Relaxed structures from a DFT study of Si (Fd-3m) with Sn on 3.12% of the Si sites (1.5×10²¹ cm⁻³); periodic array of neutral dopants, at the undoped r2SCAN lattice

They can include metastable forms, forms that only their symmetry keeps from distorting, and reference structures, such as a clean host or a free molecule. Many lattices were held, and may come from another functional.

A doped cell (SnSi31), relaxed in r2SCAN on the undoped crystal's lattice:
{"group": "I-43m", "cell": {"a": 10.889}, "sites": [["Si", "6b", 0, 0, 0.5], ["Si", "8c", 0.1339, 0.1339, 0.8661], ["Si", "24g", 0.0002, 0.2525, 0.7475], ["Si", "24g", 0.1236, 0.1236, 0.3751], ["Sn", "2a", 0, 0, 0]]}
